MoWRh2Co4 (Amm2)

MoWRh2Co4 was built from WIrCo2 (Amm2) by making a 1 + 1 superlattice of W and Mo (100) planes ({0001} on the underlying hexagonal axes), then replacing Ir by Rh.

Method
VASP relaxed the cell in PBEsol, with PBE PAW potentials (Co, Mo_sv, Rh_pv, W_sv), a 450 eV cutoff, Gaussian smearing of 0.1 eV. That geometry also served for mBEEF (VASP). A copy was also relaxed with the machine-learned potential MACE-MPA-0 and r2SCAN (GPAW).

Computing times, on virtual CPUs of a shared Intel Xeon server
Method | k-points | One run
PBEsol (VASP) | 9×8×8 | not given
mBEEF (VASP) | 9×8×8 | not given
r2SCAN (GPAW) | 9×8×8 | 14 min on 8 CPUs
MACE-MPA-0 | n/a | under 1 s on 1 CPU
PBEsol+DMFT (w2dynamics) | 10×8×8 | not given
One run is the wall time to compute the 8-atom cell from scratch, at fixed geometry with those k-points, plus any analysis of its bands, orbitals and charges, which differs between methods. DMFT's k-points and times are for primitive cells, which can have fewer atoms, and one run covers its bands and all the iterations of its loop.

mBEEF is a meta-GGA that was fitted to molecules, solids and adsorption together. The density of states is a broadened average over interpolated bands, and can be 20% or more from the value at the Fermi level itself. The spins were started parallel, and another order may lie lower.

Structure
The crystal is orthorhombic (Amm2). Its primitive cell in extended XYZ format, in Å:
8
Lattice="0 0 4.1263 5.2133 -0.015 0 -2.5979 4.5199 0" pbc="T T T"
Co 1.249 2.287 0
Co -1.33 3.784 2.063
Co 2.511 0.014 0
Co 3.849 2.317 0
Mo -2.585 4.512 0
W 2.548 1.532 2.063
Rh 1.217 3.78 2.063
Rh -0.063 1.574 2.063

Stability
At 0 K, MACE-MPA-0 finds no imaginary vibration in a supercell of 64 atoms.

Properties
Formation energy (eV/atom): PBEsol gives −0.133, MACE-MPA-0 gives −0.088
Spin moment per atom (μB): PBEsol gives 0.18, mBEEF gives 0.44, r2SCAN gives 0.47
Volume per atom (Å³): PBEsol gives 12.13, MACE-MPA-0 gives 12.67
Bulk modulus (GPa): MACE-MPA-0 gives 267
Density of states at E_F (states/eV per atom): PBEsol gives 0.74, mBEEF gives 0.58, r2SCAN gives 0.57

It has no band gap in PBEsol, and the states at the Fermi level are mainly Co d. Dynamical mean-field theory (PBEsol+DMFT in w2dynamics; U = 7.3 eV and J = 0.88 eV on Co d; U = 3.2 eV and J = 0.53 eV on Mo d; U = 4.5 eV and J = 0.67 eV on Rh d) describes the paramagnet at 600 K. Such results depend on U and J. The paramagnet is a Fermi liquid. It has a mass enhancement of 1.5 and no large unscreened d moment.